Relaxed structures: PbS2

The outermost plane of Pb on both faces of a (010) film of PbS2 was replaced by Mn, Ge or Sn. The film has 9 atoms in its cell. They relaxed, at the in-plane lattice that an earlier step gave it.

A (010) film of PbS2, about 10 Å thick, relaxed in PBEsol (our DFT code):
9
Lattice="4.3664 0 0 0 5.38 0 0 0 21.2989" pbc="T T F"
S 2.183 3.314 6.957
Pb 0 5.156 7.243
S 2.183 1.56 8.055
S 0 4.568 9.996
Pb 2.183 2.69 10.649
S 0 0.812 11.303
S 2.183 3.82 13.244
Pb 0 0.224 14.056
S 2.183 2.066 14.342

A (010) film of PbS2, about 10 Å thick, relaxed in r2SCAN (VASP):
9
Lattice="4.3664 0 0 0 5.38 0 0 0 21.2989" pbc="T T F"
S 2.183 3.337 6.833
Pb 0 5.227 7.166
S 2.183 1.641 8.001
S 0 4.6 9.964
Pb 2.183 2.69 10.649
S 0 0.78 11.335
S 2.183 3.739 13.298
Pb 0 0.153 14.133
S 2.183 2.043 14.466

A (010) film of PbS2, about 10 Å thick, with Mn for the outermost Pb, spin-polarized, relaxed in PBEsol (our DFT code) (doubtful):
9
Lattice="4.3664 0 0 0 5.38 0 0 0 20.382" pbc="T T F"
S 2.183 3.757 6.828
Mn 0 5.17 7.283
S 2.183 1.603 7.408
S 0 4.549 9.583
Pb 2.183 2.69 10.191
S 0 0.831 10.799
S 2.183 3.777 12.974
Mn 0 0.21 13.099
S 2.183 1.623 13.555

A (010) film of PbS2, about 10 Å thick, with Mn for the outermost Pb, spin-polarized, relaxed in r2SCAN (VASP):
9
Lattice="4.3664 0 0 0 5.38 0 0 0 20.382" pbc="T T F"
S 2.183 3.858 6.587
Mn 0 5.234 7.172
S 2.183 1.827 7.309
S 0 4.583 9.541
Pb 2.183 2.69 10.191
S 0 0.797 10.842
S 2.183 3.553 13.073
Mn 0 0.146 13.21
S 2.183 1.522 13.795

A (010) film of PbS2, about 10 Å thick, with Ge for the outermost Pb, relaxed in PBEsol (our DFT code):
9
Lattice="4.3664 0 0 0 5.38 0 0 0 20.382" pbc="T T F"
S 2.183 3.412 6.878
Ge 0 5.027 7.137
S 2.183 1.437 7.612
S 0 4.553 9.55
Pb 2.183 2.69 10.191
S 0 0.827 10.832
S 2.183 3.943 12.77
Ge 0 0.353 13.245
S 2.183 1.968 13.504

A (010) film of PbS2, about 10 Å thick, with Ge for the outermost Pb, relaxed in r2SCAN (VASP):
9
Lattice="4.3664 0 0 0 5.38 0 0 0 20.382" pbc="T T F"
S 2.183 3.457 6.766
Ge 0 5.075 7.072
S 2.183 1.535 7.567
S 0 4.585 9.513
Pb 2.183 2.69 10.191
S 0 0.795 10.869
S 2.183 3.845 12.815
Ge 0 0.305 13.31
S 2.183 1.923 13.616

A (010) film of PbS2, about 10 Å thick, with Sn for the outermost Pb, relaxed in PBEsol (our DFT code):
9
Lattice="4.3664 0 0 0 5.38 0 0 0 20.382" pbc="T T F"
S 2.183 3.317 6.691
Sn 0 5.081 6.88
S 2.183 1.461 7.639
S 0 4.564 9.536
Pb 2.183 2.69 10.191
S 0 0.816 10.847
S 2.183 3.919 12.743
Sn 0 0.299 13.502
S 2.183 2.063 13.691

A (010) film of PbS2, about 10 Å thick, with Sn for the outermost Pb, relaxed in r2SCAN (VASP):
9
Lattice="4.3664 0 0 0 5.38 0 0 0 20.382" pbc="T T F"
S 2.183 3.334 6.594
Sn 0 5.141 6.805
S 2.183 1.525 7.598
S 0 4.596 9.504
Pb 2.183 2.69 10.191
S 0 0.784 10.878
S 2.183 3.855 12.784
Sn 0 0.239 13.577
S 2.183 2.046 13.788
